Relaxed structures: AgCl

One point defect at a time was put into AgCl: Cl vacancy (site 1 of 3); Cl vacancy (site 2 of 3). The perfect cell has 24 atoms. Its lattice was held, and the atoms relaxed.

A neutral Cl vacancy (site 1 of 3) in AgCl (R3m), 24-atom cell, relaxed in r2SCAN:
{"group": "R3m", "cell": {"a": 8.548, "c": 30.527}, "sites": [["Ag", "3a", 0, 0, 0.0526], ["Ag", "3a", 0, 0, 0.3206], ["Ag", "3a", 0, 0, 0.4723], ["Ag", "9b", 0.0096, 0.5048, 0.2715], ["Ag", "9b", 0.092, 0.546, 0.0646], ["Ag", "9b", 0.1783, 0.3566, 0.8309], ["Cl", "3a", 0, 0, 0.2023], ["Cl", "3a", 0, 0, 0.9637], ["Cl", "9b", 0.0049, 0.5024, 0.4124], ["Cl", "9b", 0.0209, 0.5105, 0.1853], ["Cl", "9b", 0.1721, 0.3442, 0.31]]}

A neutral Cl vacancy (site 1 of 3) in AgCl (R3m), 24-atom cell, relaxed in PBEsol:
{"group": "R3m", "cell": {"a": 8.369, "c": 30.257}, "sites": [["Ag", "3a", 0, 0, 0.5271], ["Ag", "3a", 0, 0, 0.6766], ["Ag", "3a", 0, 0, 0.9463], ["Ag", "9b", 0.0134, 0.5067, 0.5034], ["Ag", "9b", 0.171, 0.342, 0.061], ["Ag", "9b", 0.2146, 0.4292, 0.2681], ["Cl", "3a", 0, 0, 0.0349], ["Cl", "3a", 0, 0, 0.8047], ["Cl", "9b", 0.0111, 0.5055, 0.0244], ["Cl", "9b", 0.1702, 0.3403, 0.9214], ["Cl", "9b", 0.1753, 0.3506, 0.1466]]}

A neutral Cl vacancy (site 2 of 3) in AgCl (R3m), 24-atom cell, relaxed in r2SCAN:
{"group": "R3m", "cell": {"a": 8.548, "c": 30.527}, "sites": [["Ag", "3a", 0, 0, 0.0928], ["Ag", "3a", 0, 0, 0.2492], ["Ag", "3a", 0, 0, 0.5048], ["Ag", "9b", 0.0039, 0.5019, 0.0492], ["Ag", "9b", 0.1793, 0.3587, 0.6093], ["Ag", "9b", 0.2151, 0.4301, 0.8396], ["Cl", "3a", 0, 0, 0.4146], ["Cl", "3a", 0, 0, 0.9826], ["Cl", "9b", 0.0125, 0.5063, 0.4194], ["Cl", "9b", 0.0186, 0.5093, 0.9632], ["Cl", "9b", 0.1721, 0.3442, 0.5238]]}

A neutral Cl vacancy (site 2 of 3) in AgCl (R3m), 24-atom cell, relaxed in PBEsol:
{"group": "R3m", "cell": {"a": 8.369, "c": 30.257}, "sites": [["Ag", "3a", 0, 0, 0.4986], ["Ag", "3a", 0, 0, 0.7495], ["Ag", "3a", 0, 0, 0.9005], ["Ag", "9b", 0.001, 0.5005, 0.9498], ["Ag", "9b", 0.0144, 0.5072, 0.7257], ["Ag", "9b", 0.0981, 0.5491, 0.491], ["Cl", "3a", 0, 0, 0.0263], ["Cl", "3a", 0, 0, 0.587], ["Cl", "9b", 0.0084, 0.5042, 0.8105], ["Cl", "9b", 0.1726, 0.3452, 0.9144], ["Cl", "9b", 0.1737, 0.3475, 0.3687]]}
